Relaxed structures: MgCd2ZnS4

Films of MgCd2ZnS4 with (11-20) faces were cut to different thicknesses. Each has the bulk's composition, and bare surfaces. Indices refer to the conventional cell of the ordered crystal (R3m). The in-plane lattice was held at the bulk's, and all atoms relaxed.

MgCd2ZnS4 (R3m), relaxed in HSE06:
{"group": "R3m", "cell": {"a": 4.036, "c": 39.78}, "sites": [["Cd", "3a", 0, 0, 0.7534], ["Cd", "3a", 0, 0, 0.999], ["Mg", "3a", 0, 0, 0.2469], ["S", "3a", 0, 0, 0.0627], ["S", "3a", 0, 0, 0.3084], ["S", "3a", 0, 0, 0.5607], ["S", "3a", 0, 0, 0.8173], ["Zn", "3a", 0, 0, 0.5016]]}

MgCd2ZnS4 (R3m), relaxed in PBEsol:
{"group": "R3m", "cell": {"a": 3.997, "c": 39.47}, "sites": [["Cd", "3a", 0, 0, 0.7536], ["Cd", "3a", 0, 0, 0.9994], ["Mg", "3a", 0, 0, 0.2469], ["S", "3a", 0, 0, 0.0629], ["S", "3a", 0, 0, 0.3086], ["S", "3a", 0, 0, 0.56], ["S", "3a", 0, 0, 0.8174], ["Zn", "3a", 0, 0, 0.5012]]}

The (11-20) surface of MgCd2ZnS4 (R3m), 4.0 Å film, relaxed in HSE06:
16
Lattice="13.463 -0.0041 0 -1.2076 6.8849 0 0 0 14.9986" pbc="T T F"
S 10.506 3.462 6.281
S 3.24 6.165 6.294
S 1.033 2.188 6.536
S 6.687 4.67 6.61
Cd 12.724 3.892 7.137
Zn 5.298 6.398 7.126
Cd 8.972 5.119 7.311
Mg 3.021 0.792 7.491
Mg 2.417 4.234 7.507
Cd 9.575 1.677 7.687
Cd 13.328 0.449 7.861
Zn 5.902 2.956 7.872
S 7.291 1.228 8.388
S 0.429 5.63 8.462
S 11.11 0.02 8.717
S 3.844 2.723 8.705

The (11-20) surface of MgCd2ZnS4 (R3m), 4.0 Å film, relaxed in PBEsol:
16
Lattice="13.3574 0 0 -1.1961 6.8189 0 0 0 14.9986" pbc="T T F"
S 10.427 3.43 6.275
S 3.231 6.115 6.271
S 1.019 2.167 6.514
S 6.631 4.624 6.607
Zn 5.258 6.34 7.134
Cd 12.619 3.859 7.164
Cd 8.9 5.067 7.326
Mg 3.002 0.787 7.5
Mg 2.404 4.197 7.498
Cd 9.498 1.657 7.673
Cd 13.217 0.45 7.835
Zn 5.856 2.931 7.864
S 7.229 1.215 8.391
S 0.421 5.576 8.484
S 11.025 0.02 8.724
S 3.829 2.706 8.728

The (11-20) surface of MgCd2ZnS4 (R3m), 4.0 Å film, relaxed in r2SCAN:
16
Lattice="13.4592 0.0033 0 -1.2035 6.8613 0 0 0 14.9986" pbc="T T F"
S 10.508 3.459 6.27
S 3.256 6.154 6.291
S 1.038 2.185 6.526
S 6.681 4.65 6.621
Zn 5.299 6.371 7.13
Cd 12.716 3.888 7.153
Cd 8.965 5.103 7.329
Mg 3.023 0.796 7.495
Mg 2.421 4.226 7.504
Cd 9.567 1.672 7.67
Cd 13.318 0.457 7.845
Zn 5.9 2.941 7.869
S 7.283 1.219 8.378
S 0.436 5.615 8.472
S 11.11 0.029 8.729
S 3.857 2.723 8.707

The (11-20) surface of MgCd2ZnS4 (R3m), 6.0 Å film, relaxed in HSE06:
24
Lattice="13.463 -0.0041 0 -1.2076 6.8849 0 0 0 16.9971" pbc="T T F"
S 0.786 1.317 6.288
S 10.38 3.023 6.275
S 3.179 6.494 6.449
S 6.582 4.806 6.521
Cd 12.785 3.233 6.726
Mg 3.096 1.573 6.764
Cd 9.021 4.999 6.787
Zn 5.365 6.677 6.972
Cd 0.196 0.192 8.499
S 7.256 1.433 8.499
Cd 9.796 1.895 8.499
S 3.779 3.115 8.499
Zn 6.109 3.592 8.499
S 0.167 4.821 8.499
Mg 2.584 5.276 8.499
S 9.915 6.609 8.499
Zn 5.365 6.677 10.025
Mg 3.096 1.573 10.233
Cd 9.021 4.999 10.21
Cd 12.785 3.233 10.271
S 6.582 4.806 10.476
S 3.179 6.494 10.548
S 0.786 1.317 10.709
S 10.38 3.023 10.722

The (11-20) surface of MgCd2ZnS4 (R3m), 6.0 Å film, relaxed in PBEsol:
24
Lattice="13.3574 0 0 -1.1961 6.8189 0 0 0 16.9971" pbc="T T F"
S 0.76 1.291 6.279
S 10.285 2.985 6.273
S 3.177 6.419 6.432
S 6.527 4.76 6.533
Mg 3.072 1.56 6.771
Cd 12.665 3.188 6.779
Cd 8.948 4.943 6.847
Zn 5.327 6.611 7.023
Cd 0.209 0.219 8.499
S 7.203 1.442 8.499
Cd 9.721 1.902 8.499
S 3.775 3.094 8.499
Zn 6.075 3.574 8.499
S 0.164 4.788 8.499
Mg 2.581 5.241 8.499
S 9.854 6.574 8.499
Zn 5.327 6.611 9.974
Cd 8.948 4.943 10.15
Mg 3.072 1.56 10.226
Cd 12.665 3.188 10.218
S 6.527 4.76 10.464
S 3.177 6.419 10.565
S 0.76 1.291 10.718
S 10.285 2.985 10.724

The (11-20) surface of MgCd2ZnS4 (R3m), 6.0 Å film, relaxed in r2SCAN:
24
Lattice="13.4592 0.0033 0 -1.2035 6.8613 0 0 0 16.9971" pbc="T T F"
S 0.792 1.312 6.276
S 10.369 3.012 6.264
S 3.196 6.47 6.449
S 6.573 4.794 6.533
Cd 12.77 3.219 6.744
Mg 3.104 1.575 6.755
Cd 9.013 4.985 6.812
Zn 5.362 6.649 7.003
Cd 0.21 0.211 8.499
S 7.249 1.438 8.499
Cd 9.789 1.907 8.499
S 3.792 3.105 8.499
Zn 6.108 3.585 8.499
S 0.174 4.809 8.499
Mg 2.591 5.257 8.499
S 9.93 6.608 8.499
Zn 5.362 6.649 9.995
Mg 3.104 1.575 10.242
Cd 9.013 4.985 10.185
Cd 12.77 3.219 10.254
S 6.573 4.794 10.464
S 3.196 6.47 10.548
S 0.792 1.312 10.721
S 10.369 3.012 10.733

The (11-20) surface of MgCd2ZnS4 (R3m), 8.0 Å film, relaxed in HSE06:
32
Lattice="13.463 -0.0041 0 -1.2076 6.8849 0 0 0 18.9957" pbc="T T F"
S 0.79 1.338 6.213
S 10.388 3.044 6.177
S 3.196 6.49 6.42
S 6.564 4.794 6.562
Cd 12.769 3.211 6.787
Mg 3.073 1.519 6.862
Cd 8.998 4.936 6.899
Zn 5.345 6.651 7.089
Cd 0.119 0.111 8.293
Cd 9.761 1.825 8.285
Zn 6.086 3.524 8.447
Mg 2.575 5.212 8.372
S 0.165 4.801 8.514
S 7.244 1.401 8.563
S 3.765 3.068 8.571
S 9.87 6.566 8.561
S 10.474 3.124 10.434
S 6.64 4.843 10.432
S 3.161 6.51 10.425
Zn 6.69 0.082 10.549
S 0.768 1.358 10.481
Mg 3.178 1.77 10.624
Cd -0.485 3.553 10.702
Cd 9.157 5.267 10.711
Zn 5.949 3.208 11.906
Cd 9.602 1.494 12.096
Mg 2.469 4.962 12.133
Cd 12.165 6.653 12.209
S 7.168 1.352 12.433
S 3.8 3.048 12.576
S 0.186 4.781 12.782
S 9.784 6.487 12.819

The (11-20) surface of MgCd2ZnS4 (R3m), 8.0 Å film, relaxed in PBEsol:
32
Lattice="13.3574 0 0 -1.1961 6.8189 0 0 0 18.9957" pbc="T T F"
S 0.765 1.322 6.214
S 10.296 3.015 6.182
S 3.198 6.42 6.395
S 6.51 4.744 6.596
Mg 3.048 1.498 6.892
Cd 12.645 3.166 6.856
Cd 8.923 4.871 6.985
Zn 5.304 6.582 7.14
Cd 0.118 0.129 8.296
Cd 9.681 1.82 8.285
Mg 2.567 5.167 8.358
Zn 6.051 3.499 8.474
S 0.158 4.767 8.531
S 7.19 1.399 8.574
S 3.759 3.041 8.595
S 9.801 6.522 8.592
S 10.399 3.112 10.404
S 6.592 4.808 10.422
S 3.161 6.45 10.401
Zn 6.649 0.09 10.521
S 0.756 1.357 10.465
Mg 3.165 1.757 10.638
Cd -0.48 3.538 10.699
Cd 9.083 5.229 10.711
Zn 5.902 3.173 11.856
Cd 9.521 1.462 12.011
Mg 2.45 4.907 12.104
Cd 12.047 6.575 12.14
S 7.108 1.335 12.4
S 3.796 3.011 12.6
S 0.167 4.731 12.782
S 9.698 6.425 12.813

The (11-20) surface of MgCd2ZnS4 (R3m), 8.0 Å film, relaxed in r2SCAN:
32
Lattice="13.4592 0.0033 0 -1.2035 6.8613 0 0 0 18.9957" pbc="T T F"
S 0.794 1.336 6.201
S 10.379 3.038 6.163
S 3.215 6.468 6.42
S 6.558 4.781 6.587
Cd 12.751 3.196 6.813
Mg 3.079 1.519 6.853
Cd 8.992 4.914 6.942
Zn 5.342 6.623 7.118
Cd 0.123 0.123 8.289
Cd 9.749 1.83 8.275
Mg 2.584 5.194 8.373
Zn 6.084 3.516 8.461
S 0.173 4.789 8.518
S 7.236 1.402 8.566
S 3.777 3.055 8.572
S 9.878 6.561 8.579
S 10.479 3.13 10.416
S 6.634 4.833 10.43
S 3.175 6.486 10.424
Zn 6.686 0.086 10.535
S 0.775 1.359 10.478
Mg 3.186 1.764 10.623
Cd -0.478 3.554 10.707
Cd 9.147 5.261 10.72
Zn 5.944 3.193 11.878
Cd 9.594 1.483 12.054
Mg 2.477 4.95 12.143
Cd 12.149 6.626 12.183
S 7.16 1.35 12.409
S 3.817 3.037 12.575
S 0.192 4.767 12.794
S 9.777 6.469 12.833

The (11-20) surface of MgCd2ZnS4 (R3m), 10.0 Å film, relaxed in HSE06:
40
Lattice="13.463 -0.0041 0 -1.2076 6.8849 0 0 0 20.9942" pbc="T T F"
S 0.792 1.301 6.192
S 10.355 2.974 6.18
S 3.183 6.477 6.453
S 6.542 4.765 6.598
Cd 12.749 3.17 6.697
Mg 3.078 1.527 6.806
Cd 8.981 4.904 6.811
Zn 5.339 6.634 7.098
Cd 0.14 0.111 8.317
Cd 9.748 1.823 8.352
S 0.157 4.783 8.409
Mg 2.57 5.216 8.43
S 9.879 6.565 8.433
S 3.763 3.069 8.517
Zn 6.083 3.53 8.522
S 7.23 1.392 8.584
Zn 6.695 0.058 10.497
S 0.769 1.326 10.497
Mg 3.183 1.758 10.497
S 10.42 3.078 10.497
Cd -0.533 3.516 10.497
S 6.62 4.806 10.497
Cd 9.148 5.28 10.497
S 3.156 6.48 10.497
S 7.23 1.392 12.41
S 3.763 3.069 12.478
Zn 6.083 3.53 12.473
Cd 9.748 1.823 12.642
S 0.157 4.783 12.585
Mg 2.57 5.216 12.564
S 9.879 6.565 12.561
Cd 0.14 0.111 12.677
Zn 5.339 6.634 13.896
Mg 3.078 1.527 14.188
Cd 8.981 4.904 14.183
Cd 12.749 3.17 14.297
S 6.542 4.765 14.397
S 3.183 6.477 14.541
S 0.792 1.301 14.803
S 10.355 2.974 14.814

The (11-20) surface of MgCd2ZnS4 (R3m), 10.0 Å film, relaxed in PBEsol:
40
Lattice="13.3574 0 0 -1.1961 6.8189 0 0 0 20.9942" pbc="T T F"
S 0.761 1.275 6.201
S 10.257 2.935 6.2
S 3.19 6.402 6.442
S 6.485 4.725 6.641
Mg 3.046 1.503 6.834
Cd 12.623 3.116 6.779
Cd 8.909 4.837 6.906
Zn 5.297 6.574 7.174
Cd 0.14 0.127 8.333
Cd 9.667 1.822 8.374
S 0.152 4.744 8.429
Mg 2.564 5.175 8.435
S 3.759 3.046 8.529
S 9.811 6.521 8.462
S 7.177 1.391 8.617
Zn 6.049 3.504 8.553
Zn 6.654 0.06 10.497
S 0.755 1.319 10.497
Mg 3.166 1.745 10.497
S 10.336 3.059 10.497
Cd -0.536 3.49 10.497
S 6.572 4.767 10.497
Cd 9.075 5.242 10.497
S 3.158 6.417 10.497
S 7.177 1.391 12.377
Zn 6.049 3.504 12.441
S 3.759 3.046 12.465
S 9.811 6.521 12.532
Cd 9.667 1.822 12.621
S 0.152 4.744 12.565
Mg 2.564 5.175 12.559
Cd 0.14 0.127 12.662
Zn 5.297 6.574 13.82
Cd 8.909 4.837 14.088
Mg 3.046 1.503 14.161
Cd 12.623 3.116 14.215
S 6.485 4.725 14.354
S 3.19 6.402 14.552
S 0.761 1.275 14.793
S 10.257 2.935 14.794

The (11-20) surface of MgCd2ZnS4 (R3m), 10.0 Å film, relaxed in r2SCAN:
40
Lattice="13.4592 0.0033 0 -1.2035 6.8613 0 0 0 20.9942" pbc="T T F"
S 0.797 1.298 6.184
S 10.342 2.96 6.172
S 3.208 6.456 6.455
S 6.535 4.758 6.625
Cd 12.73 3.148 6.726
Mg 3.082 1.526 6.803
Cd 8.978 4.879 6.851
Zn 5.336 6.613 7.141
Cd 0.147 0.123 8.316
Cd 9.734 1.83 8.355
S 0.167 4.767 8.41
Mg 2.581 5.199 8.431
S 9.89 6.559 8.439
S 3.776 3.06 8.52
Zn 6.082 3.521 8.538
S 7.22 1.392 8.598
Zn 6.69 0.06 10.497
S 0.778 1.326 10.497
Mg 3.191 1.752 10.497
S 10.414 3.079 10.497
Cd -0.537 3.509 10.497
S 6.611 4.796 10.497
Cd 9.136 5.279 10.497
S 3.171 6.454 10.497
S 7.22 1.392 12.396
S 3.776 3.06 12.474
Zn 6.082 3.521 12.456
Cd 9.734 1.83 12.64
S 0.167 4.767 12.584
Mg 2.581 5.199 12.563
S 9.89 6.559 12.555
Cd 0.147 0.123 12.679
Zn 5.336 6.613 13.854
Cd 8.978 4.879 14.144
Mg 3.082 1.526 14.192
Cd 12.73 3.148 14.268
S 6.535 4.758 14.369
S 3.208 6.456 14.539
S 0.797 1.298 14.81
S 10.342 2.96 14.823
